Relaxed structures: CdHgTe2

Hydrostatic pressure was applied to CdHgTe2. The atoms and the lattice relaxed at each pressure.

CdHgTe2 (P3m1), relaxed in PW91 (SIESTA):
{"group": "P3m1", "cell": {"a": 4.692, "c": 7.663}, "sites": [["Cd", "1a", 0, 0, 0.9999], ["Hg", "1c", "2/3", "1/3", 0.5009], ["Te", "1a", 0, 0, 0.6246], ["Te", "1c", "2/3", "1/3", 0.1247]]}

CdHgTe2 (P3m1), at 1 GPa, relaxed in PBEsol (VASP):
{"group": "P3m1", "cell": {"a": 4.56, "c": 7.479}, "sites": [["Cd", "1a", 0, 0, 0.0004], ["Hg", "1c", "2/3", "1/3", 0.4993], ["Te", "1a", 0, 0, 0.626], ["Te", "1c", "2/3", "1/3", 0.1244]]}

CdHgTe2 (P3m1), at 1 GPa, relaxed in PBE (GPAW):
{"group": "P3m1", "cell": {"a": 4.636, "c": 7.604}, "sites": [["Cd", "1a", 0, 0, 0.0007], ["Hg", "1c", "2/3", "1/3", 0.499], ["Te", "1a", 0, 0, 0.6269], ["Te", "1c", "2/3", "1/3", 0.1235]]}

CdHgTe2 (P3m1), at 1 GPa, relaxed in PW91 (SIESTA):
{"group": "P3m1", "cell": {"a": 4.658, "c": 7.604}, "sites": [["Cd", "1a", 0, 0, 0.0001], ["Hg", "1c", "2/3", "1/3", 0.5011], ["Te", "1a", 0, 0, 0.6245], ["Te", "1c", "2/3", "1/3", 0.1242]]}

CdHgTe2 (P3m1), at 2 GPa, relaxed in PBEsol (VASP):
{"group": "P3m1", "cell": {"a": 4.528, "c": 7.431}, "sites": [["Cd", "1a", 0, 0, 0.0004], ["Hg", "1c", "2/3", "1/3", 0.4991], ["Te", "1a", 0, 0, 0.6262], ["Te", "1c", "2/3", "1/3", 0.1244]]}

CdHgTe2 (P3m1), at 2 GPa, relaxed in PBE (GPAW):
{"group": "P3m1", "cell": {"a": 4.598, "c": 7.546}, "sites": [["Cd", "1a", 0, 0, 0.0007], ["Hg", "1c", "2/3", "1/3", 0.4988], ["Te", "1a", 0, 0, 0.6271], ["Te", "1c", "2/3", "1/3", 0.1234]]}

CdHgTe2 (P3m1), at 2 GPa, relaxed in PW91 (SIESTA):
{"group": "P3m1", "cell": {"a": 4.616, "c": 7.544}, "sites": [["Cd", "1a", 0, 0, 0], ["Hg", "1c", "2/3", "1/3", 0.5007], ["Te", "1a", 0, 0, 0.6251], ["Te", "1c", "2/3", "1/3", 0.1242]]}

CdHgTe2 (P3m1), at 4 GPa, relaxed in PBEsol (VASP):
{"group": "P3m1", "cell": {"a": 4.472, "c": 7.347}, "sites": [["Cd", "1a", 0, 0, 0.0003], ["Hg", "1c", "2/3", "1/3", 0.4987], ["Te", "1a", 0, 0, 0.6267], ["Te", "1c", "2/3", "1/3", 0.1243]]}

CdHgTe2 (P3m1), at 4 GPa, relaxed in PBE (GPAW):
{"group": "P3m1", "cell": {"a": 4.533, "c": 7.45}, "sites": [["Cd", "1a", 0, 0, 0.0006], ["Hg", "1c", "2/3", "1/3", 0.4983], ["Te", "1a", 0, 0, 0.6276], ["Te", "1c", "2/3", "1/3", 0.1235]]}

CdHgTe2 (P3m1), at 4 GPa, relaxed in r2SCAN (VASP):
{"group": "P3m1", "cell": {"a": 4.51, "c": 7.416}, "sites": [["Cd", "1a", 0, 0, 0.0003], ["Hg", "1c", "2/3", "1/3", 0.4985], ["Te", "1a", 0, 0, 0.6267], ["Te", "1c", "2/3", "1/3", 0.1245]]}

CdHgTe2 (P3m1), at 4 GPa, relaxed in PW91 (SIESTA):
{"group": "P3m1", "cell": {"a": 4.559, "c": 7.462}, "sites": [["Cd", "1a", 0, 0, 0.0002], ["Hg", "1c", "2/3", "1/3", 0.4998], ["Te", "1a", 0, 0, 0.626], ["Te", "1c", "2/3", "1/3", 0.124]]}
